Computed properties of Fe2CoPd (P4/mmm)

The starting structure is that of CoFe (Pm-3m), with 1/2 of the Co replaced by Pd in one ordered arrangement.

How was it computed?
The geometry is from PBEsol (our DFT code, 420 eV cutoff) under symmetry constraints. Single-point runs followed with r2SCAN+rVV10 (VASP). Values from the machine-learned potential PET-OMat-S and PBE (GPAW) follow a separate relaxation.

Computing times, on virtual CPUs of a shared Intel Xeon (Granite Rapids) server
Method | k-points | One run
PBEsol (our DFT code) | 10×10×10 | 2.1 min on 1 CPU
PBE (GPAW) | 10×10×10 | not given
r2SCAN+rVV10 (VASP) | 10×10×10 | not given
PET-OMat-S | n/a | under 1 s on 1 CPU
One run is the wall time to compute the 4-atom cell from scratch, at fixed geometry with those k-points, plus any analysis of its bands, orbitals and charges, which differs between methods.

The density of states is a broadened average over interpolated bands, and can be 20% or more from the value at the Fermi level itself. Bulk Fe2CoPd was computed with parallel spins. At its relaxed geometry under PBEsol, one antiparallel start ends about 90 meV per magnetic atom higher, and no other order was tried.

Where are the atoms?
The crystal is tetragonal (P4/mmm). Its primitive cell in POSCAR format:
Fe2CoPd
1.0
3.6831 0 0
0 3.6831 0
0 0 3.5642
Fe Co Pd
2 1 1
Direct
0 0.5 0
0.5 0 0
0.5 0.5 0.5
0 0 0.5

What does the calculation predict?
Property | Method and value
Formation energy (eV/atom) | PBEsol gives 0.058, PET-OMat-S gives 0.029
Spin moment per atom (μB) | PBEsol gives 1.85, r2SCAN+rVV10 gives 1.98, PBE gives 1.88
Volume per atom (Å³) | PBEsol gives 12.09, PET-OMat-S gives 12.69, PBE gives 12.73
Bulk modulus (GPa) | PET-OMat-S gives 147
Density of states at E_F (states/eV per atom) | PBEsol gives 0.96, r2SCAN+rVV10 gives 0.86, PBE gives 1.00
Highest phonon at Γ (cm⁻¹) | PBEsol gives 284, PET-OMat-S gives 262

It has no band gap in PBEsol, and the states at the Fermi level are mainly Fe d and Co d.

What is known of its stability?
At 0 K, PBEsol finds no imaginary vibration at the zone centre, though PET-OMat-S finds it unstable, with imaginary vibration in a supercell of 32 atoms (down to 77i cm⁻¹). In PBEsol it is unstable against its elements.